Computed properties of SnGe2S3 (P4/mmm)

This crystal was derived from SnGe2Se3 (P4/mmm; itself made from GeSe by substitution) by replacing Se by S.

How was it computed?
Structure relaxed by r2SCAN in the program VASP. Relaxed separately: PBEsol (VASP) and the machine-learned potential MACE-MPA-0.

Computing times, on virtual CPUs of a shared server
Method | k-points | One run
r2SCAN (VASP) | 7×7×2 | not given
r2SCAN (GPAW) | 7×7×2 | 7.5 min on 8 CPUs
PBEsol (VASP) | 7×7×2 | not given
r2SCAN+rVV10 (VASP) | 7×7×2 | not given
HSE06 (VASP) | 4×4×1 | not given
MACE-MPA-0 | n/a | under 1 s on 1 CPU
One run is the wall time to compute the 12-atom cell from scratch, at fixed geometry with those k-points, plus any analysis of its bands, orbitals and charges, which differs between methods.

A machine-learned potential finds that this structure, once disturbed, distorts and gains at least 44 meV per atom. The formation energy's elemental references include the S8 molecule.

What does the calculation predict?
Formation energy (eV/atom): r2SCAN gives −0.198, PBEsol gives −0.302, MACE-MPA-0 gives −0.248
Volume per atom (Å³): r2SCAN gives 21.38, PBEsol gives 20.68, MACE-MPA-0 gives 21.90
Highest TO phonon at Γ (cm⁻¹): MACE-MPA-0 gives 228

It has no band gap in r2SCAN. Local-orbital LDA in the program SIESTA disagrees on the formation energy, giving −0.520 eV/atom.

What is known of its stability?
The polar vibrations of monochalcogenides of Ge, Sn or Pb are sensitive to the pseudopotential, the basis and, with a narrow gap or none, the k-mesh. Under one functional, two programs can differ on them by tens of cm⁻¹, and even on whether the cell is stable, so a difference between methods needn't come from the functional. At 0 K, local-orbital LDA in the program SIESTA finds it unstable, with imaginary vibration at the zone centre (down to 103i cm⁻¹).

Where are the atoms?
The crystal is tetragonal (P4/mmm). Its primitive cell in extended XYZ format, in Å:
12
Lattice="3.9215 0 0 0 3.9215 0 0 0 16.6866" pbc="T T T"
Ge 0 0 14.055
Ge 1.961 1.961 0
Ge 0 0 2.632
Ge 0 0 8.343
S 0 0 0
S 1.961 1.961 2.629
S 0 0 5.618
S 1.961 1.961 8.343
S 0 0 11.069
S 1.961 1.961 14.058
Sn 1.961 1.961 5.545
Sn 1.961 1.961 11.141

Sn has 6 S at 2.77 to 2.92 Å; Ge has 6 S at 2.63 to 2.99 Å.